Relaxed structures: Cs4CdPb3Br12

Biaxial strain was applied to Cs4CdPb3Br12 in the (001) plane. Positive strain is tensile. The atoms and the rest of the lattice relaxed, so that the only stress is the imposed one.

Cs4CdPb3Br12 (Im-3m), -1.2% biaxial strain in the (001) plane, relaxed in r2SCAN (VASP):
{"group": "I4/mmm", "cell": {"a": 11.539, "c": 11.734}, "sites": [["Br", "4d", 0, 0.5, 0.25], ["Br", "4e", 0, 0, 0.2411], ["Br", "8i", 0, 0.2401, 0], ["Br", "8j", 0, 0.2501, 0.5], ["Cd", "2a", 0, 0, 0], ["Cs", "8f", 0.25, 0.25, 0.25], ["Pb", "2b", 0, 0, 0.5], ["Pb", "4c", 0, 0.5, 0]]}

Cs4CdPb3Br12 (Im-3m), -1.2% biaxial strain in the (001) plane, relaxed in PBEsol (VASP):
{"group": "I4/mmm", "cell": {"a": 11.413, "c": 11.603}, "sites": [["Br", "4d", 0, 0.5, 0.25], ["Br", "4e", 0, 0, 0.2413], ["Br", "8i", 0, 0.2404, 0], ["Br", "8j", 0, 0.2501, 0.5], ["Cd", "2a", 0, 0, 0], ["Cs", "8f", 0.25, 0.25, 0.25], ["Pb", "2b", 0, 0, 0.5], ["Pb", "4c", 0, 0.5, 0]]}

Cs4CdPb3Br12 (Im-3m), +1.2% biaxial strain in the (001) plane, relaxed in r2SCAN (VASP):
{"group": "I4/mmm", "cell": {"a": 11.819, "c": 11.626}, "sites": [["Br", "4d", 0, 0.5, 0.25], ["Br", "4e", 0, 0, 0.2394], ["Br", "8i", 0, 0.2404, 0], ["Br", "8j", 0, 0.2499, 0.5], ["Cd", "2a", 0, 0, 0], ["Cs", "8f", 0.25, 0.25, 0.25], ["Pb", "2b", 0, 0, 0.5], ["Pb", "4c", 0, 0.5, 0]]}

Cs4CdPb3Br12 (Im-3m), +1.2% biaxial strain in the (001) plane, relaxed in PBEsol (VASP):
{"group": "I4/mmm", "cell": {"a": 11.691, "c": 11.504}, "sites": [["Br", "4d", 0, 0.5, 0.25], ["Br", "4e", 0, 0, 0.2397], ["Br", "8i", 0, 0.2407, 0], ["Br", "8j", 0, 0.2499, 0.5], ["Cd", "2a", 0, 0, 0], ["Cs", "8f", 0.25, 0.25, 0.25], ["Pb", "2b", 0, 0, 0.5], ["Pb", "4c", 0, 0.5, 0]]}

Cs4CdPb3Br12 (Im-3m), +2.4% biaxial strain in the (001) plane, relaxed in r2SCAN (VASP):
{"group": "I4/mmm", "cell": {"a": 11.959, "c": 11.578}, "sites": [["Br", "4d", 0, 0.5, 0.25], ["Br", "4e", 0, 0, 0.2385], ["Br", "8i", 0, 0.2408, 0], ["Br", "8j", 0, 0.2497, 0.5], ["Cd", "2a", 0, 0, 0], ["Cs", "8f", 0.25, 0.25, 0.25], ["Pb", "2b", 0, 0, 0.5], ["Pb", "4c", 0, 0.5, 0]]}

Cs4CdPb3Br12 (Im-3m), +2.4% biaxial strain in the (001) plane, relaxed in PBEsol (VASP):
{"group": "I4/mmm", "cell": {"a": 11.829, "c": 11.459}, "sites": [["Br", "4d", 0, 0.5, 0.25], ["Br", "4e", 0, 0, 0.2389], ["Br", "8i", 0, 0.241, 0], ["Br", "8j", 0, 0.2497, 0.5], ["Cd", "2a", 0, 0, 0], ["Cs", "8f", 0.25, 0.25, 0.25], ["Pb", "2b", 0, 0, 0.5], ["Pb", "4c", 0, 0.5, 0]]}

Cs4CdPb3Br12 (Im-3m), +2.4% biaxial strain in the (001) plane, other dimensions held, relaxed in r2SCAN (VASP):
{"group": "I4/mmm", "cell": {"a": 11.959, "c": 11.679}, "sites": [["Br", "4d", 0, 0.5, 0.25], ["Br", "4e", 0, 0, 0.2387], ["Br", "8i", 0, 0.2404, 0], ["Br", "8j", 0, 0.2498, 0.5], ["Cd", "2a", 0, 0, 0], ["Cs", "8f", 0.25, 0.25, 0.25], ["Pb", "2b", 0, 0, 0.5], ["Pb", "4c", 0, 0.5, 0]]}

Cs4CdPb3Br12 (Im-3m), +2.4% biaxial strain in the (001) plane, other dimensions held, relaxed in PBEsol (VASP):
{"group": "I4/mmm", "cell": {"a": 11.829, "c": 11.552}, "sites": [["Br", "4d", 0, 0.5, 0.25], ["Br", "4e", 0, 0, 0.239], ["Br", "8i", 0, 0.2407, 0], ["Br", "8j", 0, 0.2498, 0.5], ["Cd", "2a", 0, 0, 0], ["Cs", "8f", 0.25, 0.25, 0.25], ["Pb", "2b", 0, 0, 0.5], ["Pb", "4c", 0, 0.5, 0]]}
